Relaxed structures: Cd6Zn2SSe7

Biaxial strain was applied to Cd6Zn2SSe7 in the (0001) plane. Positive strain is tensile. Indices refer to the conventional cell of the ordered crystal (P3m1). The atoms and the rest of the lattice relaxed, so that the only stress is the imposed one.

Cd6Zn2SSe7 (P3m1), relaxed in LDA (VASP):
{"group": "P3m1", "cell": {"a": 4.148, "c": 27.387}, "sites": [["Cd", "1b", "1/3", "2/3", 0.0093], ["Cd", "1b", "1/3", "2/3", 0.7487], ["Cd", "1c", "2/3", "1/3", 0.1294], ["Cd", "1c", "2/3", "1/3", 0.3742], ["Cd", "1c", "2/3", "1/3", 0.6185], ["Cd", "1c", "2/3", "1/3", 0.879], ["S", "1b", "1/3", "2/3", 0.1004], ["Se", "1b", "1/3", "2/3", 0.3387], ["Se", "1b", "1/3", "2/3", 0.5832], ["Se", "1b", "1/3", "2/3", 0.8436], ["Se", "1c", "2/3", "1/3", 0.225], ["Se", "1c", "2/3", "1/3", 0.4695], ["Se", "1c", "2/3", "1/3", 0.7133], ["Se", "1c", "2/3", "1/3", 0.9739], ["Zn", "1b", "1/3", "2/3", 0.2503], ["Zn", "1b", "1/3", "2/3", 0.4947]]}

Cd6Zn2SSe7 (P3m1), relaxed in BEEF-vdW (VASP):
{"group": "P3m1", "cell": {"a": 4.302, "c": 28.384}, "sites": [["Cd", "1b", "1/3", "2/3", 0.0092], ["Cd", "1b", "1/3", "2/3", 0.7487], ["Cd", "1c", "2/3", "1/3", 0.1293], ["Cd", "1c", "2/3", "1/3", 0.374], ["Cd", "1c", "2/3", "1/3", 0.6184], ["Cd", "1c", "2/3", "1/3", 0.879], ["S", "1b", "1/3", "2/3", 0.1003], ["Se", "1b", "1/3", "2/3", 0.3389], ["Se", "1b", "1/3", "2/3", 0.5833], ["Se", "1b", "1/3", "2/3", 0.8437], ["Se", "1c", "2/3", "1/3", 0.2248], ["Se", "1c", "2/3", "1/3", 0.4692], ["Se", "1c", "2/3", "1/3", 0.7134], ["Se", "1c", "2/3", "1/3", 0.974], ["Zn", "1b", "1/3", "2/3", 0.2507], ["Zn", "1b", "1/3", "2/3", 0.4951]]}

Cd6Zn2SSe7 (P3m1), relaxed in r2SCAN+SOC (our DFT code):
{"group": "P3m1", "cell": {"a": 4.221, "c": 27.832}, "sites": [["Cd", "1b", "1/3", "2/3", 0.0092], ["Cd", "1b", "1/3", "2/3", 0.7486], ["Cd", "1c", "2/3", "1/3", 0.1294], ["Cd", "1c", "2/3", "1/3", 0.374], ["Cd", "1c", "2/3", "1/3", 0.6183], ["Cd", "1c", "2/3", "1/3", 0.8789], ["S", "1b", "1/3", "2/3", 0.1003], ["Se", "1b", "1/3", "2/3", 0.3388], ["Se", "1b", "1/3", "2/3", 0.5833], ["Se", "1b", "1/3", "2/3", 0.8436], ["Se", "1c", "2/3", "1/3", 0.225], ["Se", "1c", "2/3", "1/3", 0.4694], ["Se", "1c", "2/3", "1/3", 0.7133], ["Se", "1c", "2/3", "1/3", 0.9739], ["Zn", "1b", "1/3", "2/3", 0.2506], ["Zn", "1b", "1/3", "2/3", 0.4951]]}

Cd6Zn2SSe7 (P3m1), relaxed in HISS (our DFT code):
{"group": "P3m1", "cell": {"a": 4.21, "c": 27.708}, "sites": [["Cd", "1b", "1/3", "2/3", 0.0087], ["Cd", "1b", "1/3", "2/3", 0.7487], ["Cd", "1c", "2/3", "1/3", 0.1289], ["Cd", "1c", "2/3", "1/3", 0.3739], ["Cd", "1c", "2/3", "1/3", 0.6186], ["Cd", "1c", "2/3", "1/3", 0.8787], ["S", "1b", "1/3", "2/3", 0.1], ["Se", "1b", "1/3", "2/3", 0.3391], ["Se", "1b", "1/3", "2/3", 0.584], ["Se", "1b", "1/3", "2/3", 0.8438], ["Se", "1c", "2/3", "1/3", 0.2245], ["Se", "1c", "2/3", "1/3", 0.4694], ["Se", "1c", "2/3", "1/3", 0.7138], ["Se", "1c", "2/3", "1/3", 0.9738], ["Zn", "1b", "1/3", "2/3", 0.2505], ["Zn", "1b", "1/3", "2/3", 0.4953]]}

Cd6Zn2SSe7 (P3m1), relaxed in rev-vdW-DF2 (CP2K):
{"group": "P3m1", "cell": {"a": 4.26, "c": 28.135}, "sites": [["Cd", "1b", "1/3", "2/3", 0.0094], ["Cd", "1b", "1/3", "2/3", 0.7493], ["Cd", "1c", "2/3", "1/3", 0.1288], ["Cd", "1c", "2/3", "1/3", 0.3737], ["Cd", "1c", "2/3", "1/3", 0.619], ["Cd", "1c", "2/3", "1/3", 0.8794], ["S", "1b", "1/3", "2/3", 0.1002], ["Se", "1b", "1/3", "2/3", 0.3379], ["Se", "1b", "1/3", "2/3", 0.5839], ["Se", "1b", "1/3", "2/3", 0.8441], ["Se", "1c", "2/3", "1/3", 0.2241], ["Se", "1c", "2/3", "1/3", 0.4693], ["Se", "1c", "2/3", "1/3", 0.7139], ["Se", "1c", "2/3", "1/3", 0.9741], ["Zn", "1b", "1/3", "2/3", 0.2492], ["Zn", "1b", "1/3", "2/3", 0.4956]]}

Cd6Zn2SSe7 (P3m1), +1.5% biaxial strain in the (0001) plane, relaxed in HSE06 (our DFT code):
{"group": "P3m1", "cell": {"a": 4.301, "c": 27.53}, "sites": [["Cd", "1b", "1/3", "2/3", 0.0079], ["Cd", "1b", "1/3", "2/3", 0.748], ["Cd", "1c", "2/3", "1/3", 0.1279], ["Cd", "1c", "2/3", "1/3", 0.3731], ["Cd", "1c", "2/3", "1/3", 0.618], ["Cd", "1c", "2/3", "1/3", 0.8779], ["S", "1b", "1/3", "2/3", 0.1005], ["Se", "1b", "1/3", "2/3", 0.3399], ["Se", "1b", "1/3", "2/3", 0.585], ["Se", "1b", "1/3", "2/3", 0.8446], ["Se", "1c", "2/3", "1/3", 0.2248], ["Se", "1c", "2/3", "1/3", 0.4699], ["Se", "1c", "2/3", "1/3", 0.7147], ["Se", "1c", "2/3", "1/3", 0.9745], ["Zn", "1b", "1/3", "2/3", 0.25], ["Zn", "1b", "1/3", "2/3", 0.4951]]}

Cd6Zn2SSe7 (P3m1), +1.5% biaxial strain in the (0001) plane, relaxed in PBEsol (our DFT code):
{"group": "P3m1", "cell": {"a": 4.251, "c": 27.271}, "sites": [["Cd", "1b", "1/3", "2/3", 0.0084], ["Cd", "1b", "1/3", "2/3", 0.7481], ["Cd", "1c", "2/3", "1/3", 0.1281], ["Cd", "1c", "2/3", "1/3", 0.3732], ["Cd", "1c", "2/3", "1/3", 0.6179], ["Cd", "1c", "2/3", "1/3", 0.8782], ["S", "1b", "1/3", "2/3", 0.1009], ["Se", "1b", "1/3", "2/3", 0.3395], ["Se", "1b", "1/3", "2/3", 0.5844], ["Se", "1b", "1/3", "2/3", 0.8445], ["Se", "1c", "2/3", "1/3", 0.2252], ["Se", "1c", "2/3", "1/3", 0.47], ["Se", "1c", "2/3", "1/3", 0.7144], ["Se", "1c", "2/3", "1/3", 0.9746], ["Zn", "1b", "1/3", "2/3", 0.2497], ["Zn", "1b", "1/3", "2/3", 0.4947]]}

Cd6Zn2SSe7 (P3m1), +1.5% biaxial strain in the (0001) plane, relaxed in r2SCAN (our DFT code):
{"group": "P3m1", "cell": {"a": 4.285, "c": 27.501}, "sites": [["Cd", "1b", "1/3", "2/3", 0.0083], ["Cd", "1b", "1/3", "2/3", 0.7479], ["Cd", "1c", "2/3", "1/3", 0.1284], ["Cd", "1c", "2/3", "1/3", 0.3732], ["Cd", "1c", "2/3", "1/3", 0.6177], ["Cd", "1c", "2/3", "1/3", 0.8781], ["S", "1b", "1/3", "2/3", 0.1008], ["Se", "1b", "1/3", "2/3", 0.3396], ["Se", "1b", "1/3", "2/3", 0.5843], ["Se", "1b", "1/3", "2/3", 0.8444], ["Se", "1c", "2/3", "1/3", 0.2253], ["Se", "1c", "2/3", "1/3", 0.47], ["Se", "1c", "2/3", "1/3", 0.7142], ["Se", "1c", "2/3", "1/3", 0.9745], ["Zn", "1b", "1/3", "2/3", 0.2501], ["Zn", "1b", "1/3", "2/3", 0.4949]]}

Cd6Zn2SSe7 (P3m1), +1.5% biaxial strain in the (0001) plane, relaxed in BEEF-vdW (VASP):
{"group": "P3m1", "cell": {"a": 4.366, "c": 28.072}, "sites": [["Cd", "1b", "1/3", "2/3", 0.0083], ["Cd", "1b", "1/3", "2/3", 0.7481], ["Cd", "1c", "2/3", "1/3", 0.1282], ["Cd", "1c", "2/3", "1/3", 0.3733], ["Cd", "1c", "2/3", "1/3", 0.6179], ["Cd", "1c", "2/3", "1/3", 0.8782], ["S", "1b", "1/3", "2/3", 0.1005], ["Se", "1b", "1/3", "2/3", 0.3395], ["Se", "1b", "1/3", "2/3", 0.5844], ["Se", "1b", "1/3", "2/3", 0.8444], ["Se", "1c", "2/3", "1/3", 0.225], ["Se", "1c", "2/3", "1/3", 0.4699], ["Se", "1c", "2/3", "1/3", 0.7143], ["Se", "1c", "2/3", "1/3", 0.9745], ["Zn", "1b", "1/3", "2/3", 0.2502], ["Zn", "1b", "1/3", "2/3", 0.4951]]}

Cd6Zn2SSe7 (P3m1), +1.5% biaxial strain in the (0001) plane, relaxed in HISS (our DFT code):
{"group": "P3m1", "cell": {"a": 4.274, "c": 27.387}, "sites": [["Cd", "1b", "1/3", "2/3", 0.0079], ["Cd", "1b", "1/3", "2/3", 0.748], ["Cd", "1c", "2/3", "1/3", 0.1279], ["Cd", "1c", "2/3", "1/3", 0.3731], ["Cd", "1c", "2/3", "1/3", 0.618], ["Cd", "1c", "2/3", "1/3", 0.8779], ["S", "1b", "1/3", "2/3", 0.1004], ["Se", "1b", "1/3", "2/3", 0.3398], ["Se", "1b", "1/3", "2/3", 0.585], ["Se", "1b", "1/3", "2/3", 0.8446], ["Se", "1c", "2/3", "1/3", 0.2249], ["Se", "1c", "2/3", "1/3", 0.4699], ["Se", "1c", "2/3", "1/3", 0.7146], ["Se", "1c", "2/3", "1/3", 0.9745], ["Zn", "1b", "1/3", "2/3", 0.25], ["Zn", "1b", "1/3", "2/3", 0.4952]]}

Cd6Zn2SSe7 (P3m1), +3% biaxial strain in the (0001) plane, relaxed in HSE06 (our DFT code):
{"group": "P3m1", "cell": {"a": 4.365, "c": 27.211}, "sites": [["Cd", "1b", "1/3", "2/3", 0.0071], ["Cd", "1b", "1/3", "2/3", 0.7474], ["Cd", "1c", "2/3", "1/3", 0.127], ["Cd", "1c", "2/3", "1/3", 0.3723], ["Cd", "1c", "2/3", "1/3", 0.6175], ["Cd", "1c", "2/3", "1/3", 0.8772], ["S", "1b", "1/3", "2/3", 0.1009], ["Se", "1b", "1/3", "2/3", 0.3406], ["Se", "1b", "1/3", "2/3", 0.586], ["Se", "1b", "1/3", "2/3", 0.8453], ["Se", "1c", "2/3", "1/3", 0.2252], ["Se", "1c", "2/3", "1/3", 0.4705], ["Se", "1c", "2/3", "1/3", 0.7155], ["Se", "1c", "2/3", "1/3", 0.9751], ["Zn", "1b", "1/3", "2/3", 0.2496], ["Zn", "1b", "1/3", "2/3", 0.495]]}

Cd6Zn2SSe7 (P3m1), +3% biaxial strain in the (0001) plane, relaxed in PBEsol (our DFT code):
{"group": "P3m1", "cell": {"a": 4.314, "c": 26.935}, "sites": [["Cd", "1b", "1/3", "2/3", 0.0075], ["Cd", "1b", "1/3", "2/3", 0.7474], ["Cd", "1c", "2/3", "1/3", 0.1271], ["Cd", "1c", "2/3", "1/3", 0.3724], ["Cd", "1c", "2/3", "1/3", 0.6173], ["Cd", "1c", "2/3", "1/3", 0.8774], ["S", "1b", "1/3", "2/3", 0.1013], ["Se", "1b", "1/3", "2/3", 0.3403], ["Se", "1b", "1/3", "2/3", 0.5855], ["Se", "1b", "1/3", "2/3", 0.8453], ["Se", "1c", "2/3", "1/3", 0.2255], ["Se", "1c", "2/3", "1/3", 0.4706], ["Se", "1c", "2/3", "1/3", 0.7153], ["Se", "1c", "2/3", "1/3", 0.9753], ["Zn", "1b", "1/3", "2/3", 0.2493], ["Zn", "1b", "1/3", "2/3", 0.4945]]}

Cd6Zn2SSe7 (P3m1), +3% biaxial strain in the (0001) plane, relaxed in r2SCAN (our DFT code):
{"group": "P3m1", "cell": {"a": 4.348, "c": 27.167}, "sites": [["Cd", "1b", "1/3", "2/3", 0.0074], ["Cd", "1b", "1/3", "2/3", 0.7473], ["Cd", "1c", "2/3", "1/3", 0.1274], ["Cd", "1c", "2/3", "1/3", 0.3723], ["Cd", "1c", "2/3", "1/3", 0.6171], ["Cd", "1c", "2/3", "1/3", 0.8773], ["S", "1b", "1/3", "2/3", 0.1012], ["Se", "1b", "1/3", "2/3", 0.3403], ["Se", "1b", "1/3", "2/3", 0.5853], ["Se", "1b", "1/3", "2/3", 0.8452], ["Se", "1c", "2/3", "1/3", 0.2256], ["Se", "1c", "2/3", "1/3", 0.4706], ["Se", "1c", "2/3", "1/3", 0.7151], ["Se", "1c", "2/3", "1/3", 0.9752], ["Zn", "1b", "1/3", "2/3", 0.2497], ["Zn", "1b", "1/3", "2/3", 0.4947]]}

Cd6Zn2SSe7 (P3m1), +3% biaxial strain in the (0001) plane, relaxed in BEEF-vdW (VASP):
{"group": "P3m1", "cell": {"a": 4.431, "c": 27.77}, "sites": [["Cd", "1b", "1/3", "2/3", 0.0075], ["Cd", "1b", "1/3", "2/3", 0.7475], ["Cd", "1c", "2/3", "1/3", 0.1273], ["Cd", "1c", "2/3", "1/3", 0.3725], ["Cd", "1c", "2/3", "1/3", 0.6175], ["Cd", "1c", "2/3", "1/3", 0.8775], ["S", "1b", "1/3", "2/3", 0.1008], ["Se", "1b", "1/3", "2/3", 0.3401], ["Se", "1b", "1/3", "2/3", 0.5853], ["Se", "1b", "1/3", "2/3", 0.8451], ["Se", "1c", "2/3", "1/3", 0.2252], ["Se", "1c", "2/3", "1/3", 0.4703], ["Se", "1c", "2/3", "1/3", 0.7151], ["Se", "1c", "2/3", "1/3", 0.975], ["Zn", "1b", "1/3", "2/3", 0.2498], ["Zn", "1b", "1/3", "2/3", 0.4951]]}

Cd6Zn2SSe7 (P3m1), +3% biaxial strain in the (0001) plane, relaxed in HISS (our DFT code):
{"group": "P3m1", "cell": {"a": 4.337, "c": 27.071}, "sites": [["Cd", "1b", "1/3", "2/3", 0.0071], ["Cd", "1b", "1/3", "2/3", 0.7474], ["Cd", "1c", "2/3", "1/3", 0.127], ["Cd", "1c", "2/3", "1/3", 0.3723], ["Cd", "1c", "2/3", "1/3", 0.6175], ["Cd", "1c", "2/3", "1/3", 0.8772], ["S", "1b", "1/3", "2/3", 0.1008], ["Se", "1b", "1/3", "2/3", 0.3405], ["Se", "1b", "1/3", "2/3", 0.5859], ["Se", "1b", "1/3", "2/3", 0.8453], ["Se", "1c", "2/3", "1/3", 0.2252], ["Se", "1c", "2/3", "1/3", 0.4705], ["Se", "1c", "2/3", "1/3", 0.7154], ["Se", "1c", "2/3", "1/3", 0.9751], ["Zn", "1b", "1/3", "2/3", 0.2496], ["Zn", "1b", "1/3", "2/3", 0.495]]}

Cd6Zn2SSe7 (P3m1), +4.5% biaxial strain in the (0001) plane, relaxed in HSE06 (our DFT code):
{"group": "P3m1", "cell": {"a": 4.429, "c": 26.894}, "sites": [["Cd", "1b", "1/3", "2/3", 0.0063], ["Cd", "1b", "1/3", "2/3", 0.7468], ["Cd", "1c", "2/3", "1/3", 0.1261], ["Cd", "1c", "2/3", "1/3", 0.3715], ["Cd", "1c", "2/3", "1/3", 0.6169], ["Cd", "1c", "2/3", "1/3", 0.8765], ["S", "1b", "1/3", "2/3", 0.1012], ["Se", "1b", "1/3", "2/3", 0.3412], ["Se", "1b", "1/3", "2/3", 0.5869], ["Se", "1b", "1/3", "2/3", 0.846], ["Se", "1c", "2/3", "1/3", 0.2255], ["Se", "1c", "2/3", "1/3", 0.471], ["Se", "1c", "2/3", "1/3", 0.7162], ["Se", "1c", "2/3", "1/3", 0.9757], ["Zn", "1b", "1/3", "2/3", 0.2492], ["Zn", "1b", "1/3", "2/3", 0.4949]]}

Cd6Zn2SSe7 (P3m1), +4.5% biaxial strain in the (0001) plane, relaxed in PBEsol (our DFT code):
{"group": "P3m1", "cell": {"a": 4.377, "c": 26.599}, "sites": [["Cd", "1b", "1/3", "2/3", 0.0066], ["Cd", "1b", "1/3", "2/3", 0.7467], ["Cd", "1c", "2/3", "1/3", 0.1262], ["Cd", "1c", "2/3", "1/3", 0.3715], ["Cd", "1c", "2/3", "1/3", 0.6167], ["Cd", "1c", "2/3", "1/3", 0.8766], ["S", "1b", "1/3", "2/3", 0.1018], ["Se", "1b", "1/3", "2/3", 0.341], ["Se", "1b", "1/3", "2/3", 0.5864], ["Se", "1b", "1/3", "2/3", 0.8461], ["Se", "1c", "2/3", "1/3", 0.2258], ["Se", "1c", "2/3", "1/3", 0.4712], ["Se", "1c", "2/3", "1/3", 0.7161], ["Se", "1c", "2/3", "1/3", 0.976], ["Zn", "1b", "1/3", "2/3", 0.2488], ["Zn", "1b", "1/3", "2/3", 0.4943]]}

Cd6Zn2SSe7 (P3m1), +4.5% biaxial strain in the (0001) plane, relaxed in r2SCAN (our DFT code):
{"group": "P3m1", "cell": {"a": 4.412, "c": 26.832}, "sites": [["Cd", "1b", "1/3", "2/3", 0.0066], ["Cd", "1b", "1/3", "2/3", 0.7466], ["Cd", "1c", "2/3", "1/3", 0.1264], ["Cd", "1c", "2/3", "1/3", 0.3714], ["Cd", "1c", "2/3", "1/3", 0.6165], ["Cd", "1c", "2/3", "1/3", 0.8765], ["S", "1b", "1/3", "2/3", 0.1017], ["Se", "1b", "1/3", "2/3", 0.341], ["Se", "1b", "1/3", "2/3", 0.5863], ["Se", "1b", "1/3", "2/3", 0.8459], ["Se", "1c", "2/3", "1/3", 0.2259], ["Se", "1c", "2/3", "1/3", 0.4711], ["Se", "1c", "2/3", "1/3", 0.7159], ["Se", "1c", "2/3", "1/3", 0.9759], ["Zn", "1b", "1/3", "2/3", 0.2493], ["Zn", "1b", "1/3", "2/3", 0.4946]]}

Cd6Zn2SSe7 (P3m1), +4.5% biaxial strain in the (0001) plane, relaxed in LDA (VASP):
{"group": "P3m1", "cell": {"a": 4.335, "c": 26.365}, "sites": [["Cd", "1b", "1/3", "2/3", 0.0067], ["Cd", "1b", "1/3", "2/3", 0.7466], ["Cd", "1c", "2/3", "1/3", 0.1263], ["Cd", "1c", "2/3", "1/3", 0.3715], ["Cd", "1c", "2/3", "1/3", 0.6166], ["Cd", "1c", "2/3", "1/3", 0.8766], ["S", "1b", "1/3", "2/3", 0.102], ["Se", "1b", "1/3", "2/3", 0.3409], ["Se", "1b", "1/3", "2/3", 0.5862], ["Se", "1b", "1/3", "2/3", 0.846], ["Se", "1c", "2/3", "1/3", 0.2261], ["Se", "1c", "2/3", "1/3", 0.4712], ["Se", "1c", "2/3", "1/3", 0.716], ["Se", "1c", "2/3", "1/3", 0.976], ["Zn", "1b", "1/3", "2/3", 0.2488], ["Zn", "1b", "1/3", "2/3", 0.494]]}

Cd6Zn2SSe7 (P3m1), +4.5% biaxial strain in the (0001) plane, relaxed in BEEF-vdW (VASP):
{"group": "P3m1", "cell": {"a": 4.495, "c": 27.471}, "sites": [["Cd", "1b", "1/3", "2/3", 0.0068], ["Cd", "1b", "1/3", "2/3", 0.7469], ["Cd", "1c", "2/3", "1/3", 0.1265], ["Cd", "1c", "2/3", "1/3", 0.3718], ["Cd", "1c", "2/3", "1/3", 0.6171], ["Cd", "1c", "2/3", "1/3", 0.8768], ["S", "1b", "1/3", "2/3", 0.1011], ["Se", "1b", "1/3", "2/3", 0.3408], ["Se", "1b", "1/3", "2/3", 0.5862], ["Se", "1b", "1/3", "2/3", 0.8456], ["Se", "1c", "2/3", "1/3", 0.2254], ["Se", "1c", "2/3", "1/3", 0.4708], ["Se", "1c", "2/3", "1/3", 0.7158], ["Se", "1c", "2/3", "1/3", 0.9755], ["Zn", "1b", "1/3", "2/3", 0.2496], ["Zn", "1b", "1/3", "2/3", 0.4951]]}

Cd6Zn2SSe7 (P3m1), +4.5% biaxial strain in the (0001) plane, relaxed in r2SCAN+SOC (our DFT code):
{"group": "P3m1", "cell": {"a": 4.411, "c": 26.83}, "sites": [["Cd", "1b", "1/3", "2/3", 0.0066], ["Cd", "1b", "1/3", "2/3", 0.7466], ["Cd", "1c", "2/3", "1/3", 0.1263], ["Cd", "1c", "2/3", "1/3", 0.3715], ["Cd", "1c", "2/3", "1/3", 0.6166], ["Cd", "1c", "2/3", "1/3", 0.8766], ["S", "1b", "1/3", "2/3", 0.1016], ["Se", "1b", "1/3", "2/3", 0.341], ["Se", "1b", "1/3", "2/3", 0.5864], ["Se", "1b", "1/3", "2/3", 0.8459], ["Se", "1c", "2/3", "1/3", 0.2259], ["Se", "1c", "2/3", "1/3", 0.4711], ["Se", "1c", "2/3", "1/3", 0.716], ["Se", "1c", "2/3", "1/3", 0.9759], ["Zn", "1b", "1/3", "2/3", 0.2492], ["Zn", "1b", "1/3", "2/3", 0.4946]]}

Cd6Zn2SSe7 (P3m1), +4.5% biaxial strain in the (0001) plane, relaxed in HISS (our DFT code):
{"group": "P3m1", "cell": {"a": 4.4, "c": 26.756}, "sites": [["Cd", "1b", "1/3", "2/3", 0.0063], ["Cd", "1b", "1/3", "2/3", 0.7468], ["Cd", "1c", "2/3", "1/3", 0.1261], ["Cd", "1c", "2/3", "1/3", 0.3715], ["Cd", "1c", "2/3", "1/3", 0.6169], ["Cd", "1c", "2/3", "1/3", 0.8764], ["S", "1b", "1/3", "2/3", 0.1012], ["Se", "1b", "1/3", "2/3", 0.3412], ["Se", "1b", "1/3", "2/3", 0.5869], ["Se", "1b", "1/3", "2/3", 0.846], ["Se", "1c", "2/3", "1/3", 0.2255], ["Se", "1c", "2/3", "1/3", 0.471], ["Se", "1c", "2/3", "1/3", 0.7162], ["Se", "1c", "2/3", "1/3", 0.9757], ["Zn", "1b", "1/3", "2/3", 0.2493], ["Zn", "1b", "1/3", "2/3", 0.495]]}

Cd6Zn2SSe7 (P3m1), +4.5% biaxial strain in the (0001) plane, relaxed in rev-vdW-DF2 (CP2K):
{"group": "P3m1", "cell": {"a": 4.452, "c": 27.118}, "sites": [["Cd", "1b", "1/3", "2/3", 0.0067], ["Cd", "1b", "1/3", "2/3", 0.7469], ["Cd", "1c", "2/3", "1/3", 0.126], ["Cd", "1c", "2/3", "1/3", 0.3715], ["Cd", "1c", "2/3", "1/3", 0.6171], ["Cd", "1c", "2/3", "1/3", 0.8768], ["S", "1b", "1/3", "2/3", 0.1015], ["Se", "1b", "1/3", "2/3", 0.3407], ["Se", "1b", "1/3", "2/3", 0.5866], ["Se", "1b", "1/3", "2/3", 0.8461], ["Se", "1c", "2/3", "1/3", 0.2254], ["Se", "1c", "2/3", "1/3", 0.471], ["Se", "1c", "2/3", "1/3", 0.7162], ["Se", "1c", "2/3", "1/3", 0.9759], ["Zn", "1b", "1/3", "2/3", 0.2486], ["Zn", "1b", "1/3", "2/3", 0.4947]]}

Cd6Zn2SSe7 (P3m1), +4.5% biaxial strain in the (0001) plane, other dimensions held, relaxed in HSE06 (our DFT code):
{"group": "P3m1", "cell": {"a": 4.429, "c": 27.853}, "sites": [["Cd", "1b", "1/3", "2/3", 0.0071], ["Cd", "1b", "1/3", "2/3", 0.7477], ["Cd", "1c", "2/3", "1/3", 0.1272], ["Cd", "1c", "2/3", "1/3", 0.3725], ["Cd", "1c", "2/3", "1/3", 0.6179], ["Cd", "1c", "2/3", "1/3", 0.8773], ["S", "1b", "1/3", "2/3", 0.1], ["Se", "1b", "1/3", "2/3", 0.3404], ["Se", "1b", "1/3", "2/3", 0.5859], ["Se", "1b", "1/3", "2/3", 0.8449], ["Se", "1c", "2/3", "1/3", 0.2247], ["Se", "1c", "2/3", "1/3", 0.47], ["Se", "1c", "2/3", "1/3", 0.7152], ["Se", "1c", "2/3", "1/3", 0.9746], ["Zn", "1b", "1/3", "2/3", 0.2503], ["Zn", "1b", "1/3", "2/3", 0.4959]]}

Cd6Zn2SSe7 (P3m1), +4.5% biaxial strain in the (0001) plane, other dimensions held, relaxed in PBEsol (our DFT code):
{"group": "P3m1", "cell": {"a": 4.377, "c": 27.607}, "sites": [["Cd", "1b", "1/3", "2/3", 0.0074], ["Cd", "1b", "1/3", "2/3", 0.7477], ["Cd", "1c", "2/3", "1/3", 0.1274], ["Cd", "1c", "2/3", "1/3", 0.3726], ["Cd", "1c", "2/3", "1/3", 0.6178], ["Cd", "1c", "2/3", "1/3", 0.8775], ["S", "1b", "1/3", "2/3", 0.1004], ["Se", "1b", "1/3", "2/3", 0.3402], ["Se", "1b", "1/3", "2/3", 0.5855], ["Se", "1b", "1/3", "2/3", 0.8449], ["Se", "1c", "2/3", "1/3", 0.2249], ["Se", "1c", "2/3", "1/3", 0.4701], ["Se", "1c", "2/3", "1/3", 0.715], ["Se", "1c", "2/3", "1/3", 0.9747], ["Zn", "1b", "1/3", "2/3", 0.2501], ["Zn", "1b", "1/3", "2/3", 0.4954]]}

Cd6Zn2SSe7 (P3m1), +4.5% biaxial strain in the (0001) plane, other dimensions held, relaxed in r2SCAN (our DFT code):
{"group": "P3m1", "cell": {"a": 4.412, "c": 27.837}, "sites": [["Cd", "1b", "1/3", "2/3", 0.0074], ["Cd", "1b", "1/3", "2/3", 0.7475], ["Cd", "1c", "2/3", "1/3", 0.1277], ["Cd", "1c", "2/3", "1/3", 0.3726], ["Cd", "1c", "2/3", "1/3", 0.6175], ["Cd", "1c", "2/3", "1/3", 0.8775], ["S", "1b", "1/3", "2/3", 0.1004], ["Se", "1b", "1/3", "2/3", 0.3402], ["Se", "1b", "1/3", "2/3", 0.5852], ["Se", "1b", "1/3", "2/3", 0.8448], ["Se", "1c", "2/3", "1/3", 0.2252], ["Se", "1c", "2/3", "1/3", 0.4701], ["Se", "1c", "2/3", "1/3", 0.7148], ["Se", "1c", "2/3", "1/3", 0.9747], ["Zn", "1b", "1/3", "2/3", 0.2505], ["Zn", "1b", "1/3", "2/3", 0.4956]]}

Cd6Zn2SSe7 (P3m1), +4.5% biaxial strain in the (0001) plane, other dimensions held, relaxed in BEEF-vdW (VASP):
{"group": "P3m1", "cell": {"a": 4.495, "c": 28.381}, "sites": [["Cd", "1b", "1/3", "2/3", 0.0073], ["Cd", "1b", "1/3", "2/3", 0.7477], ["Cd", "1c", "2/3", "1/3", 0.1273], ["Cd", "1c", "2/3", "1/3", 0.3729], ["Cd", "1c", "2/3", "1/3", 0.618], ["Cd", "1c", "2/3", "1/3", 0.8775], ["S", "1b", "1/3", "2/3", 0.0999], ["Se", "1b", "1/3", "2/3", 0.34], ["Se", "1b", "1/3", "2/3", 0.5856], ["Se", "1b", "1/3", "2/3", 0.8447], ["Se", "1c", "2/3", "1/3", 0.2246], ["Se", "1c", "2/3", "1/3", 0.4702], ["Se", "1c", "2/3", "1/3", 0.7149], ["Se", "1c", "2/3", "1/3", 0.9744], ["Zn", "1b", "1/3", "2/3", 0.2504], ["Zn", "1b", "1/3", "2/3", 0.4963]]}

Cd6Zn2SSe7 (P3m1), +4.5% biaxial strain in the (0001) plane, other dimensions held, relaxed in HISS (our DFT code):
{"group": "P3m1", "cell": {"a": 4.4, "c": 27.708}, "sites": [["Cd", "1b", "1/3", "2/3", 0.0071], ["Cd", "1b", "1/3", "2/3", 0.7476], ["Cd", "1c", "2/3", "1/3", 0.1273], ["Cd", "1c", "2/3", "1/3", 0.3725], ["Cd", "1c", "2/3", "1/3", 0.6178], ["Cd", "1c", "2/3", "1/3", 0.8773], ["S", "1b", "1/3", "2/3", 0.1001], ["Se", "1b", "1/3", "2/3", 0.3404], ["Se", "1b", "1/3", "2/3", 0.5858], ["Se", "1b", "1/3", "2/3", 0.8449], ["Se", "1c", "2/3", "1/3", 0.2247], ["Se", "1c", "2/3", "1/3", 0.47], ["Se", "1c", "2/3", "1/3", 0.7152], ["Se", "1c", "2/3", "1/3", 0.9746], ["Zn", "1b", "1/3", "2/3", 0.2504], ["Zn", "1b", "1/3", "2/3", 0.4959]]}
